Computed properties of YPtGe3 (I4mm)

This crystal was derived from LaPtGe3 (I4mm) by replacing La by Y.

Method
r2SCAN: meta-GGA DFT (our DFT code), gave the structure
PBEsol: plane-wave DFT (our DFT code), relaxed for itself

Computing times, on virtual CPUs of a shared AMD EPYC server
Method | k-points | One run
r2SCAN (our DFT code) | 9×9×9 | 60 s on 1 CPU
PBEsol (our DFT code) | 9×9×9 | 31 s on 1 CPU
MS2 (GPAW) | 9×9×9 | not given
r2SCAN-L (VASP) | 9×9×9 | not given
HSE06 (our DFT code) | 7×7×7 | 65 s on 4 CPUs
One run is the wall time to compute the 5-atom cell from scratch, at fixed geometry with those k-points, plus any analysis of its bands, orbitals and charges, which differs between methods.

The plasma energy is the unscreened one, from the bands' slopes on the Fermi surface, which was sampled on a fine grid of its own, and not on the k-mesh. It is not the plasmon's energy, which is shifted by transitions between bands. Among metals that have been measured, Drude fits to optical data mostly come within 10% of such values for simple and noble metals. They are up to about 40% lower for transition metals and their compounds, and lower still for strongly correlated ones. The mean over directions is a root mean square, and can be far from the value in any one direction: here the values in the basal plane and along c differ by a factor of up to 1.8. Spin-orbit coupling can matter with Pt: in tests on metals with 5d elements, it lowered the plasma energy by 5% typically and 17% at most. The resistivity is only the part that phonons cause in a perfect, ordered crystal, by the Boltzmann equation with harmonic phonons and no thermal expansion. In tests, half of 74 compounds measured 1.1 to 2 times r2SCAN's value, or 1.2 to 2.1 times PBEsol's, in part from their defects. A quarter measured more, carbides often several times as much, and a few about a third less than was computed. Spin-orbit coupling is left out, and can matter with Pt: in tests with Ta, W, Re, Ir and Pt, leaving it out put the resistivity 4 to 36% low. The mean over directions is the inverse of the mean conductivity, and is near a polycrystal's value.

Structure
The crystal is tetragonal, I4mm (No. 107), with a = 4.453 Å, c = 9.803 Å. Its sites are Ge 2a (0, 0, 0.407), 4b (0, 1/2, 0.263); Y 2a (0, 0, 0.997); Pt 2a (0, 0, 0.653).

Properties
Formation energy (eV/atom): r2SCAN gives −0.604, PBEsol gives −0.631
Volume per atom (Å³): r2SCAN gives 19.44, PBEsol gives 19.12
Resistivity from phonons at 300 K (mean over directions), in μΩ cm: r2SCAN gives 37.6, PBEsol gives 45.1
Drude plasma energy (mean over directions), in eV: r2SCAN gives 4.78, PBEsol gives 4.60

It has no band gap in r2SCAN. It has none in HSE06 either.

Stability
At 0 K, r2SCAN finds no imaginary vibration in a supercell of 135 atoms.